Tetragonal GdFe4As2 from first principles

The starting structure is that of ScFe4P2 (P42/mnm), with Sc replaced by Gd, and P replaced by As.

VASP relaxed the atoms and the lattice in PBE+U, with PBE PAW potentials (Fe_pv, As, Gd), a 520 eV cutoff, Gaussian smearing of 0.1 eV, U = 6 eV on Gd f and 4×4×7 k-points along the computed cell's own vectors. The spins are collinear and spin–orbit coupling is left out, so no moment has an orbital part. An atom's moment is the part within a sphere round it, so the atoms' moments needn't add up to the cell's. In a test, such moments on V to Ni lay typically 0.2 to 0.4 μB from measured ordered moments. In a test, a search of spin orders like the one below ended with antiparallel spins for three in four known antiferromagnets, and with parallel ones for seven in eight ferromagnets.

Computing times, on virtual CPUs of a shared Intel Xeon server
Method | k-points | Work | Runs | Total CPU time
PBE+U (VASP) | 4×4×7 | 1 cell of 14 atoms, relaxed | 9 | 6.7 h
A total includes any relaxation, mostly from another method's geometry, and further runs for band edges, spin states, other properties or references, whose cells and meshes can differ.

The PBE+U formation energy is against the pure elements, each relaxed by the same method, and has no fitted corrections. In a test on known compounds, such values lay typically 0.05 eV per atom from measured enthalpies, and over 0.18 in one case of ten. It doesn't show whether the crystal is stable against other compounds.

Net spin moment of the 14-atom cell: PBE+U gives 1.03 μB
Formation energy: PBE+U gives −0.412 eV/atom
Volume: PBE+U gives 14.68 Å³ per atom

In PBE+U the state given has antiparallel spins that don't cancel, and no gap or one of under 0.1 eV. Its spins started with sizes of 3 μB on Fe and 7 μB on Gd. The crystal was first relaxed from a start with the spin of Gd opposed to those of the 3d metals, and two other patterns of signs were then tried at that geometry. The first state is the one given. The nearest other had parallel spins, with a net moment of 29.40 μB for this cell, and lay 22 meV per atom of Fe or Gd above it. An order that wasn't tried may lie lower. The relaxation kept the symmetry of the atoms and their starting spins. Any distortions of under 0.02 Å were then averaged out.

The crystal is tetragonal (P42/mnm). Its 14-atom cell in POSCAR format:
GdFe4As2
1.0
7.3193 0 0
0 7.3193 0
0 0 3.8372
Fe As Gd
8 4 2
Direct
0.3538 0.088 0
0.588 0.1462 0.5
0.412 0.8538 0.5
0.6462 0.912 0
0.1462 0.588 0.5
0.8538 0.412 0.5
0.088 0.3538 0
0.912 0.6462 0
0.7843 0.2157 0
0.7157 0.7157 0.5
0.2843 0.2843 0.5
0.2157 0.7843 0
0 0 0.5
0.5 0.5 0

Spin moments in μB, in the same order of atoms:
PBE+U: 2.01 2.01 2.01 2.01 2.01 2.01 2.01 2.01 −0.02 −0.02 −0.02 −0.02 −6.97 −6.97